Pt6Al8Si (R-3)

Pt6Al8Si was derived from Pt6Ga8Si (R-3) by replacing Ga by Al.

How was it computed?
The geometry is from r2SCAN (our DFT code, 500 eV cutoff) under symmetry constraints. Values from the hybrid HSE06 (our DFT code), PBEsol+SOC (our DFT code) and the machine-learned potential PET-MAD-S 1.6 follow a separate relaxation.

Computing times, on virtual CPUs of a shared AMD EPYC server
Method | k-points | One run
r2SCAN (our DFT code) | 5×5×5 | 47 s on 1 CPU
r2SCAN (VASP) | 5×5×5 | not given
PBEsol+SOC (our DFT code) | 5×5×5 | 46 s on 2 CPUs
SCAN+rVV10 (VASP) | 5×5×5 | not given
HSE06 (our DFT code) | 5×5×5 | 43 s on 6 CPUs
PET-MAD-S 1.6 | n/a | under 1 s on 1 CPU
One run is the wall time to compute the 15-atom cell from scratch, at fixed geometry with those k-points, plus any analysis of its bands, orbitals and charges, which differs between methods.

HSE06 tends to make a metal's bands too wide and its moments too large, so a GGA is often nearer to measurement. The density of states is a broadened average over interpolated bands, and can be 20% or more from the value at the Fermi level itself.

Where are the atoms?
data_Pt6Al8Si
_symmetry_space_group_name_H-M 'R-3'
_symmetry_Int_Tables_number 148
_cell_length_a 7.251
_cell_length_b 7.251
_cell_length_c 15.628
_cell_angle_alpha 90
_cell_angle_beta 90
_cell_angle_gamma 120
loop_
_atom_site_label
_atom_site_fract_x
_atom_site_fract_y
_atom_site_fract_z
Si1 0 0 0
Al1 0 0 0.3337
Al2 0.0052 0.3312 0.2153
Pt1 0.0009 0.3268 0.0556

What does the calculation predict?
Property | r2SCAN | HSE06 | PBEsol+SOC | PET-MAD-S 1.6
Formation energy (eV/atom) | −1.011 | −1.094 | −0.912 | −1.006
Volume per atom (Å³) | 15.81 | 15.76 | 15.70 | 15.89
Bulk modulus (GPa) | n/a | n/a | n/a | 146
Density of states within 0.4 eV of E_F (states/eV per atom) | 0.17 | 0.15 | 0.19 | n/a

It has no band gap in r2SCAN. It has none in HSE06 either.

What is known of its stability?
At 0 K, PET-MAD-S 1.6 finds no imaginary vibration at the zone centre.